Relaxed structures: P

One point defect at a time was put into pure P: P vacancy (site 1 of 4); Cu interstitial. The perfect cell has 24 atoms. Its lattice was held, and the atoms relaxed.

A neutral P vacancy (site 1 of 4) in P (Amm2), 24-atom cell, spin-polarized, relaxed in r2SCAN+D3(BJ):
{"group": "Imm2", "cell": {"a": 9.945, "b": 12.99, "c": 7.868}, "sites": [["P", "2b", 0, 0.5, 0.0325], ["P", "4c", 0.1161, 0, 0.5183], ["P", "4c", 0.1167, 0.5, 0.5066], ["P", "4d", 0, 0.1196, 0.8681], ["P", "4d", 0, 0.2511, 0.0321], ["P", "4d", 0, 0.3762, 0.8565], ["P", "8e", 0.1155, 0.2493, 0.5075], ["P", "8e", 0.1709, 0.1269, 0.6885], ["P", "8e", 0.1753, 0.3749, 0.6774]]}

A neutral P vacancy (site 1 of 4) in P (Amm2), 24-atom cell, spin-polarized, relaxed in rVV10:
{"group": "Imm2", "cell": {"a": 10.061, "b": 13.16, "c": 7.922}, "sites": [["P", "2b", 0, 0.5, 0.0347], ["P", "4c", 0.1168, 0, 0.5184], ["P", "4c", 0.1177, 0.5, 0.5019], ["P", "4d", 0, 0.1191, 0.8739], ["P", "4d", 0, 0.253, 0.0348], ["P", "4d", 0, 0.377, 0.8566], ["P", "8e", 0.1161, 0.2488, 0.505], ["P", "8e", 0.1711, 0.1273, 0.6904], ["P", "8e", 0.1766, 0.3752, 0.6755]]}

A neutral Cu interstitial in P (Amm2), 24-atom cell, relaxed in r2SCAN+D3(BJ):
25
Lattice="0 0 7.8679 6.4949 4.9726 -3.9339 -6.4949 4.9726 -3.9339" pbc="T T T"
P 1.641 8.222 -5.375
P -1.581 8.272 -5.32
P 0.042 8.901 -3.989
P -4.804 4.994 -2.831
P -1.586 4.994 -2.831
P 1.653 5.019 -2.843
P 4.946 5.019 -2.843
P 1.648 6.824 -1.53
P -1.536 3.249 -1.441
P 1.685 3.299 -1.386
P -1.655 6.698 -1.36
P -3.195 3.723 -0.077
P 0.063 3.928 -0.055
P 3.3 4.053 -0.06
P 0.097 6.232 -0.075
P 3.3 6.324 -0.147
P -3.195 6.013 0.06
Cu 3.3 3.452 2.115
P -1.543 1.852 2.404
P 1.759 1.725 2.574
P -6.425 5.006 3.626
P -3.195 5.018 3.627
P 0.035 5.006 3.626
P 3.3 5.172 3.596
P 0.007 1.259 3.859

A neutral Cu interstitial in P (Amm2), 24-atom cell, relaxed in rVV10:
25
Lattice="0 0 7.9224 6.58 5.0306 -3.9612 -6.58 5.0306 -3.9612" pbc="T T T"
P 1.663 8.286 -5.403
P -1.599 8.345 -5.341
P 0.058 8.968 -3.994
P -4.867 5.043 -2.89
P -1.607 5.043 -2.89
P 1.669 5.089 -2.885
P 5.017 5.089 -2.885
P 1.662 6.924 -1.514
P -1.557 3.255 -1.442
P 1.705 3.315 -1.38
P -1.677 6.775 -1.36
P -3.237 3.74 -0.054
P 3.343 4.072 -0.064
P 0.079 6.32 -0.05
P 3.343 6.416 -0.13
P 0.048 3.937 -0.033
P -3.237 6.078 0.078
Cu 3.343 3.52 2.16
P -1.557 1.894 2.447
P 1.783 1.744 2.602
P -3.237 5.087 3.596
P 0.035 5.088 3.601
P 3.343 5.3 3.595
P 0.027 1.289 3.911
P 0.071 0.057 7.562
